Relaxed structures: NaAsS2

One point defect at a time was put into NaAsS2: Na vacancy; As-on-Na antisite. The perfect cell has 32 atoms. Its lattice was held, and the atoms relaxed.

A neutral Na vacancy in NaAsS2 (Cc), 32-atom cell, spin-polarized, relaxed in r2SCAN (VASP):
31
Lattice="2.1787 5.7589 -5.1965 2.1787 -5.7589 -5.1965 -12.6022 0 0.0355" pbc="T T T"
S 0.624 -0.971 -8.808
Na -9.297 -1.345 -7.754
Na -3.055 1.537 -7.792
S -2.76 -1.334 -7.72
S -9.076 1.525 -7.654
As -0.752 -1.23 -6.964
As -7.025 1.67 -6.91
S -0.495 0.99 -6.262
S -6.792 -1.881 -6.24
S -6.767 3.861 -6.235
Na -10.409 -4.389 -5.156
Na -4.089 -1.502 -5.212
Na -10.412 1.374 -5.157
S -3.845 -4.396 -5.09
S -3.843 1.334 -5.097
S -10.134 -1.514 -5.043
S -10.127 4.24 -5.041
As -1.822 -4.568 -4.375
As -1.83 1.228 -4.362
As -8.092 -1.66 -4.3
As -8.066 4.093 -4.329
S -7.911 -3.894 -3.654
S -1.553 -0.992 -3.622
S -7.889 1.862 -3.647
Na -5.191 1.546 -2.627
Na -11.461 -1.369 -2.524
S -4.946 -1.349 -2.513
S -11.225 1.525 -2.446
As -2.937 -1.263 -1.761
As -9.177 1.653 -1.712
S -2.686 0.976 -1.057

A neutral Na vacancy in NaAsS2 (Cc), 32-atom cell, spin-polarized, relaxed in PBEsol (VASP):
31
Lattice="2.1844 5.6729 -5.1164 2.1844 -5.6729 -5.1164 -12.5629 0 0.0654" pbc="T T T"
S 0.634 -1.036 -8.702
Na -3.024 1.528 -7.664
Na -9.256 -1.331 -7.615
S -2.753 -1.307 -7.621
S -9.026 1.507 -7.511
As -0.737 -1.225 -6.834
As -6.97 1.638 -6.75
S -0.473 1.02 -6.181
S -6.738 -1.805 -6.142
S -6.69 3.85 -6.128
Na 2.189 -4.329 -5.13
Na -4.058 -1.493 -5.115
Na -10.371 1.35 -5.066
S -3.839 -4.358 -5.001
S -3.827 1.342 -5
S -10.087 -1.49 -4.939
S -10.076 4.179 -4.941
As -1.815 -4.484 -4.239
As -8.04 -1.636 -4.174
As -1.805 1.22 -4.246
As -8.012 4.031 -4.207
S -7.86 -3.896 -3.599
S -1.552 -1.028 -3.566
S -7.848 1.772 -3.593
Na -5.188 1.528 -2.576
Na -11.42 -1.338 -2.481
S -4.958 -1.315 -2.438
S -11.194 1.505 -2.388
As -2.935 -1.225 -1.676
As -9.141 1.619 -1.631
S -2.672 1.026 -1.054

A neutral As-on-Na antisite in NaAsS2 (Cc), 32-atom cell, relaxed in r2SCAN (VASP):
32
Lattice="2.1787 5.7589 -5.1965 2.1787 -5.7589 -5.1965 -12.6022 0 0.0355" pbc="T T T"
Na -2.774 1.527 -7.861
S -2.656 -1.46 -7.796
Na 3.132 -1.538 -7.831
S -9.08 1.378 -7.668
As -7.045 1.543 -6.911
As -0.781 -1.611 -6.624
S -6.875 -1.94 -6.266
S -6.873 3.764 -6.263
S -0.507 0.681 -6.163
S -3.666 -3.916 -5.159
Na -4.239 -1.241 -5.204
Na 2.157 1.224 -5.215
Na -10.398 -4.52 -5.146
S -10.224 4.095 -5.069
S -10.194 -1.659 -5.047
S -3.714 1.767 -5.041
As -3.729 4.201 -4.964
As -1.574 -3.41 -4.766
As -8.147 -1.764 -4.306
As -8.165 3.986 -4.342
As -1.588 1.326 -4.241
S -1.717 4.601 -4.201
S -7.939 1.765 -3.673
S -7.881 -3.984 -3.631
S -1.812 -0.786 -3.562
Na 0.952 -1.482 -2.634
Na -5.286 1.481 -2.618
S -11.216 1.381 -2.419
S -4.972 -1.316 -2.282
As -9.17 1.567 -1.694
As -2.954 -1.082 -1.346
S -2.599 1.184 -1.227

A neutral As-on-Na antisite in NaAsS2 (Cc), 32-atom cell, relaxed in PBEsol (VASP):
32
Lattice="2.1844 5.6729 -5.1164 2.1844 -5.6729 -5.1164 -12.5629 0 0.0654" pbc="T T T"
Na 3.169 -1.399 -7.72
Na -2.789 1.43 -7.7
S -2.691 -1.475 -7.641
S -9.024 1.457 -7.527
As -6.978 1.586 -6.752
As -0.798 -1.644 -6.488
S -6.814 -1.805 -6.18
S -6.759 3.83 -6.146
S -0.509 0.675 -6.032
Na 2.138 1.283 -5.163
Na -10.349 -4.39 -5.058
S -3.7 -4.114 -5.085
Na -4.193 -1.342 -5.121
S -10.142 -1.561 -4.952
S -3.736 1.71 -4.962
S -10.15 4.117 -4.971
As -3.696 4.208 -4.903
As -1.605 -3.515 -4.643
As -8.093 -1.68 -4.193
As -8.091 3.984 -4.211
As -1.632 1.317 -4.114
S -1.673 4.434 -4.033
S -7.826 -3.928 -3.584
S -7.91 1.727 -3.636
S -1.811 -0.884 -3.508
Na 0.981 -1.388 -2.613
Na -5.272 1.406 -2.625
S -11.214 1.452 -2.387
S -4.924 -1.376 -2.204
As -9.16 1.596 -1.637
As -2.86 -1.16 -1.321
S -2.582 1.126 -1.213
